Crystal record: Ag12Al5Ga (P-62m)

This crystal was modelled from Ag2Al (P-62m) by replacing 16.7% of the Al by Ga in an ordered pattern.

We optimised the atoms and lattice with plane-wave r2SCAN in our DFT code, keeping the symmetry. For comparison we relaxed it with PBEsol (our DFT code) and the machine-learned potential PET-OMat-S.

Computing times, on virtual CPUs of a shared Intel Xeon server
Method | k-points | One run
r2SCAN (our DFT code) | 6×5×5 | 4.3 min on 2 CPUs
r2SCAN (VASP) | 6×5×5 | not given
PBEsol (our DFT code) | 6×5×5 | 4.4 min on 1 CPU
r2SCAN+rVV10 (our DFT code) | 6×5×5 | 3 min on 2 CPUs
HSE12s (our DFT code) | 6×5×5 | 5.4 min on 12 CPUs
HSE06 (our DFT code) | 6×5×5 | 5.8 min on 12 CPUs
PET-OMat-S | n/a | under 1 s on 1 CPU
One run is the wall time to compute the 18-atom cell from scratch, at fixed geometry with those k-points, plus any analysis of its bands, orbitals and charges, which differs between methods.

The density of states is a broadened average over interpolated bands, and can be 20% or more from the value at the Fermi level itself.

Property | r2SCAN | PBEsol | PET-OMat-S
Formation energy (eV/atom) | −0.047 | −0.111 | −0.085
Volume per atom (Å³) | 16.49 | 16.10 | 16.95
Bulk modulus (GPa) | n/a | n/a | 89
Density of states within 0.4 eV of E_F (states/eV per atom) | 0.26 | 0.27 | n/a

It has no band gap in r2SCAN. It has none in HSE12s or HSE06 either.

At 0 K, PET-OMat-S finds no imaginary vibration in a supercell of 36 atoms.

The crystal is hexagonal (P-62m). Its primitive cell in fractional coordinates:
a, b, c = 5.734, 7.731, 7.731 Å; α, β, γ = 60°, 90°, 90°
Ga 0 0 0
Al 0.5 0 0
Al 0.2498 0.3333 0.3333
Al 0.7502 0.3333 0.3333
Al 0.2498 0.6667 0.6667
Al 0.7502 0.6667 0.6667
Ag 0 0.3699 0.6301
Ag 0.5 0.366 0.634
Ag 0 0.6301 0
Ag 0.5 0.634 0
Ag 0 0 0.3699
Ag 0.5 0 0.366
Ag 0.2511 0.6989 0.3011
Ag 0.7489 0.6989 0.3011
Ag 0.2511 0.3011 0
Ag 0.7489 0.3011 0
Ag 0.2511 0 0.6989
Ag 0.7489 0 0.6989